Crystal record: Sc6Te5 (C2/m)

Sc6Te5 was derived from Sc6S5 (C2/m) by replacing S by Te.

Method
The geometry is from r2SCAN (500 eV cutoff) under symmetry constraints. Values from the hybrid HSE06, PBEsol and the hybrid HSEsol+SOC follow a separate relaxation.

Computing times, on virtual CPUs of a shared AMD EPYC server
Method | k-points | One run
r2SCAN | 6×6×5 | 96 s on 1 CPU
PBEsol | 6×6×5 | 65 s on 1 CPU
r2SCAN+SOC | 6×6×5 | 76 s on 4 CPUs
HSE06 | 6×6×5 | 55 s on 8 CPUs
HSEsol+SOC | 6×6×5 | 5.3 min on 16 CPUs
One run is the wall time to compute the 11-atom cell from scratch, at fixed geometry with those k-points, plus any analysis of its bands, orbitals and charges, which differs between methods.

A machine-learned potential finds that this structure, once disturbed, distorts and gains at least 20 meV per atom. HSE06 tends to make a metal's bands too wide and its moments too large, so a GGA is often nearer to measurement. HSEsol+SOC tends to make a metal's bands too wide and its moments too large, so a GGA is often nearer to measurement. HSEsol is HSE06's screened hybrid on PBEsol in place of PBE. The density of states is a broadened average over interpolated bands, and can be 20% or more from the value at the Fermi level itself.

Structure
The crystal is monoclinic (C2/m). Its primitive cell in fractional coordinates:
a, b, c = 7.042, 7.042, 7.066 Å; α, β, γ = 99.91°, 99.91°, 120.12°
Te 0 0 0
Te 0.6833 0.3167 0
Te 0.3167 0.6833 0
Te 0.837 0.163 0.5
Te 0.163 0.837 0.5
Sc 0.2746 0.2746 0.7591
Sc 0.7254 0.7254 0.2409
Sc 0.1478 0.4331 0.2861
Sc 0.8522 0.5669 0.7139
Sc 0.5669 0.8522 0.7139
Sc 0.4331 0.1478 0.2861

Properties
Property | r2SCAN | HSE06 | PBEsol | HSEsol+SOC
Formation energy (eV/atom) | −1.090 | −1.064 | −0.984 | n/a
Volume per atom (Å³) | 25.87 | 25.45 | 24.76 | 24.69
Density of states within 0.4 eV of E_F (states/eV per atom) | 0.90 | 0.69 | 0.90 | 0.67

It has no band gap in r2SCAN, and the states at the Fermi level are mainly Sc d. It has none in HSE06 or HSEsol+SOC either.

Stability
At 0 K, r2SCAN finds a vibration that is very soft or unstable.